Relaxed structures: MgAl2SnO6

Biaxial strain was applied to MgAl2SnO6 in the (0001) plane. Positive strain is tensile. The atoms and the rest of the lattice relaxed, so that the only stress is the imposed one.

MgAl2SnO6 (R3), +0.5% biaxial strain in the (0001) plane, relaxed in r2SCAN (our DFT code):
{"group": "R3", "cell": {"a": 5.036, "c": 13.355}, "sites": [["Al", "3a", 0, 0, 0.2895], ["Al", "3a", 0, 0, 0.7864], ["Mg", "3a", 0, 0, 0.9999], ["O", "9b", 0.0147, 0.382, 0.5534], ["O", "9b", 0.0161, 0.629, 0.0538], ["Sn", "3a", 0, 0, 0.4981]]}

MgAl2SnO6 (R3), +0.5% biaxial strain in the (0001) plane, relaxed in PBEsol (our DFT code):
{"group": "R3", "cell": {"a": 5.05, "c": 13.356}, "sites": [["Al", "3a", 0, 0, 0.2897], ["Al", "3a", 0, 0, 0.7865], ["Mg", "3a", 0, 0, 0.0008], ["O", "9b", 0.0154, 0.3835, 0.5532], ["O", "9b", 0.0162, 0.6284, 0.0534], ["Sn", "3a", 0, 0, 0.4986]]}

MgAl2SnO6 (R3), +0.5% biaxial strain in the (0001) plane, relaxed in LDA (CP2K):
{"group": "R3", "cell": {"a": 5.006, "c": 13.231}, "sites": [["Al", "3a", 0, 0, 0.2136], ["Al", "3a", 0, 0, 0.7103], ["Mg", "3a", 0, 0, 0.9979], ["O", "9b", 0.0486, 0.349, 0.7804], ["O", "9b", 0.0561, 0.7064, 0.2801], ["Sn", "3a", 0, 0, 0.5013]]}

MgAl2SnO6 (R3), +1% biaxial strain in the (0001) plane, relaxed in r2SCAN (our DFT code):
{"group": "R3", "cell": {"a": 5.061, "c": 13.317}, "sites": [["Al", "3a", 0, 0, 0.2891], ["Al", "3a", 0, 0, 0.7862], ["Mg", "3a", 0, 0, 0.0003], ["O", "9b", 0.0147, 0.3817, 0.5533], ["O", "9b", 0.0164, 0.6286, 0.0538], ["Sn", "3a", 0, 0, 0.4983]]}

MgAl2SnO6 (R3), +1% biaxial strain in the (0001) plane, relaxed in PBEsol (our DFT code):
{"group": "R3", "cell": {"a": 5.075, "c": 13.316}, "sites": [["Al", "3a", 0, 0, 0.2137], ["Al", "3a", 0, 0, 0.7107], ["Mg", "3a", 0, 0, 0.9988], ["O", "9b", 0.0498, 0.3488, 0.7802], ["O", "9b", 0.0551, 0.7052, 0.2799], ["Sn", "3a", 0, 0, 0.5012]]}

MgAl2SnO6 (R3), +1% biaxial strain in the (0001) plane, relaxed in LDA (CP2K):
{"group": "R3", "cell": {"a": 5.031, "c": 13.194}, "sites": [["Al", "3a", 0, 0, 0.2138], ["Al", "3a", 0, 0, 0.7106], ["Mg", "3a", 0, 0, 0.9975], ["O", "9b", 0.0483, 0.349, 0.7804], ["O", "9b", 0.0566, 0.7066, 0.2801], ["Sn", "3a", 0, 0, 0.5011]]}

MgAl2SnO6 (R3), +1.5% biaxial strain in the (0001) plane, relaxed in r2SCAN (our DFT code):
{"group": "R3", "cell": {"a": 5.086, "c": 13.28}, "sites": [["Al", "3a", 0, 0, 0.214], ["Al", "3a", 0, 0, 0.7112], ["Mg", "3a", 0, 0, 0.9993], ["O", "9b", 0.048, 0.3481, 0.78], ["O", "9b", 0.055, 0.705, 0.2795], ["Sn", "3a", 0, 0, 0.5015]]}

MgAl2SnO6 (R3), +1.5% biaxial strain in the (0001) plane, relaxed in PBEsol (our DFT code):
{"group": "R3", "cell": {"a": 5.1, "c": 13.276}, "sites": [["Al", "3a", 0, 0, 0.289], ["Al", "3a", 0, 0, 0.7861], ["Mg", "3a", 0, 0, 0.0016], ["O", "9b", 0.0155, 0.3829, 0.5531], ["O", "9b", 0.0168, 0.6279, 0.0534], ["Sn", "3a", 0, 0, 0.499]]}

MgAl2SnO6 (R3), +1.5% biaxial strain in the (0001) plane, relaxed in LDA (CP2K):
{"group": "R3", "cell": {"a": 5.056, "c": 13.158}, "sites": [["Al", "3a", 0, 0, 0.2891], ["Al", "3a", 0, 0, 0.786], ["Mg", "3a", 0, 0, 0.0029], ["O", "9b", 0.0157, 0.3814, 0.5528], ["O", "9b", 0.017, 0.6265, 0.0532], ["Sn", "3a", 0, 0, 0.4992]]}

MgAl2SnO6 (R3), +1.5% biaxial strain in the (0001) plane, other dimensions held, relaxed in r2SCAN (our DFT code):
{"group": "R3", "cell": {"a": 5.086, "c": 13.394}, "sites": [["Al", "3a", 0, 0, 0.214], ["Al", "3a", 0, 0, 0.7111], ["Mg", "3a", 0, 0, 0], ["O", "9b", 0.0474, 0.3479, 0.7799], ["O", "9b", 0.0549, 0.7048, 0.2793], ["Sn", "3a", 0, 0, 0.5021]]}

MgAl2SnO6 (R3), +1.5% biaxial strain in the (0001) plane, other dimensions held, relaxed in PBEsol (our DFT code):
{"group": "R3", "cell": {"a": 5.1, "c": 13.397}, "sites": [["Al", "3a", 0, 0, 0.2891], ["Al", "3a", 0, 0, 0.7861], ["Mg", "3a", 0, 0, 0.0009], ["O", "9b", 0.0153, 0.3822, 0.5533], ["O", "9b", 0.0168, 0.628, 0.0537], ["Sn", "3a", 0, 0, 0.4983]]}

MgAl2SnO6 (R3), +1.5% biaxial strain in the (0001) plane, other dimensions held, relaxed in LDA (CP2K):
{"group": "R3", "cell": {"a": 5.056, "c": 13.269}, "sites": [["Al", "3a", 0, 0, 0.2892], ["Al", "3a", 0, 0, 0.7861], ["Mg", "3a", 0, 0, 0.0023], ["O", "9b", 0.0156, 0.3809, 0.553], ["O", "9b", 0.017, 0.6267, 0.0534], ["Sn", "3a", 0, 0, 0.4985]]}
